Relaxed structures: Sn2Mo2S7Se

In Sn2Mo2S7Se, every Mo atom was replaced by W or Re. Each began in the structure of Sn2Mo2S7Se, and the atoms and the lattice relaxed within its symmetry.

Sn2W2S7Se (P3m1), relaxed in PBE+D3(BJ) (VASP):
{"group": "P3m1", "cell": {"a": 3.362, "c": 24.281}, "sites": [["S", "1b", "1/3", "2/3", 0.1984], ["S", "1b", "1/3", "2/3", 0.5614], ["S", "1b", "1/3", "2/3", 0.6855], ["S", "1c", "2/3", "1/3", 0.3168], ["S", "1c", "2/3", "1/3", 0.4408], ["S", "1c", "2/3", "1/3", 0.8026], ["S", "1c", "2/3", "1/3", 0.9387], ["Se", "1b", "1/3", "2/3", 0.0523], ["Sn", "1b", "1/3", "2/3", 0.8704], ["Sn", "1c", "2/3", "1/3", 0.1309], ["W", "1b", "1/3", "2/3", 0.3788], ["W", "1c", "2/3", "1/3", 0.6234]]}

Sn2Re2S7Se (P3m1), unstable to distortion according to a learned potential, relaxed in PBE+D3(BJ) (VASP):
{"group": "P3m1", "cell": {"a": 3.427, "c": 23.536}, "sites": [["Re", "1b", "1/3", "2/3", 0.3794], ["Re", "1c", "2/3", "1/3", 0.6219], ["S", "1b", "1/3", "2/3", 0.2016], ["S", "1b", "1/3", "2/3", 0.5625], ["S", "1b", "1/3", "2/3", 0.6817], ["S", "1c", "2/3", "1/3", 0.3196], ["S", "1c", "2/3", "1/3", 0.4389], ["S", "1c", "2/3", "1/3", 0.7996], ["S", "1c", "2/3", "1/3", 0.9393], ["Se", "1b", "1/3", "2/3", 0.0538], ["Sn", "1b", "1/3", "2/3", 0.8694], ["Sn", "1c", "2/3", "1/3", 0.1322]]}
